Relaxed structures: HfSSe

In HfSSe, a fraction x of the Se atoms was replaced by Te. Every composition used one cell of 12 atoms with 4 of these sites, and the atoms and the lattice relaxed.

Hf2S2TeSe (Pm), relaxed in PBE+D3(BJ) (VASP):
{"group": "Pm", "cell": {"a": 6.266, "b": 3.694, "c": 6.397, "beta": 91.77}, "sites": [["Hf", "1a", 0.0052, 0, 0.7599], ["Hf", "1b", 0.0133, 0.5, 0.2411], ["S", "1a", 0.2355, 0, 0.092], ["S", "1b", 0.7796, 0.5, 0.9086], ["Se", "1b", 0.2573, 0.5, 0.59], ["Te", "1a", 0.7091, 0, 0.4084]]}

HfSTe (P21/m), relaxed in PBE+D3(BJ) (VASP):
{"group": "P2_1/m", "cell": {"a": 6.468, "b": 3.746, "c": 6.521, "beta": 95.33}, "sites": [["Hf", "2e", 0.2364, 0.75, 0.003], ["S", "2e", 0.1076, 0.25, 0.2158], ["Te", "2e", 0.3922, 0.25, 0.7165]]}
